Relaxed structures: Cd2PF

Hydrostatic pressure was applied to Cd2PF. The atoms and the lattice relaxed at each pressure.

Cd2PF (R-3m), unstable to distortion according to a learned potential, relaxed in PBEsol (VASP):
{"group": "R-3m", "cell": {"a": 3.982, "c": 15.391}, "sites": [["Cd", "6c", 0, 0, 0.25], ["F", "3b", 0, 0, 0.5], ["P", "3a", 0, 0, 0]]}

Cd2PF (R-3m), at 2.5 GPa, relaxed in PBEsol (VASP):
{"group": "R-3m", "cell": {"a": 4.396, "c": 11.268}, "sites": [["Cd", "6c", 0, 0, 0.2469], ["F", "3b", 0, 0, 0.5], ["P", "3a", 0, 0, 0]]}

Cd2PF (R-3m), at 5 GPa, relaxed in PBEsol (VASP):
{"group": "R-3m", "cell": {"a": 4.422, "c": 10.872}, "sites": [["Cd", "6c", 0, 0, 0.2497], ["F", "3b", 0, 0, 0.5], ["P", "3a", 0, 0, 0]]}

Cd2PF (R-3m), at 10 GPa, relaxed in PBEsol (VASP):
{"group": "R-3m", "cell": {"a": 4.371, "c": 10.702}, "sites": [["Cd", "6c", 0, 0, 0.25], ["F", "3b", 0, 0, 0.5], ["P", "3a", 0, 0, 0]]}
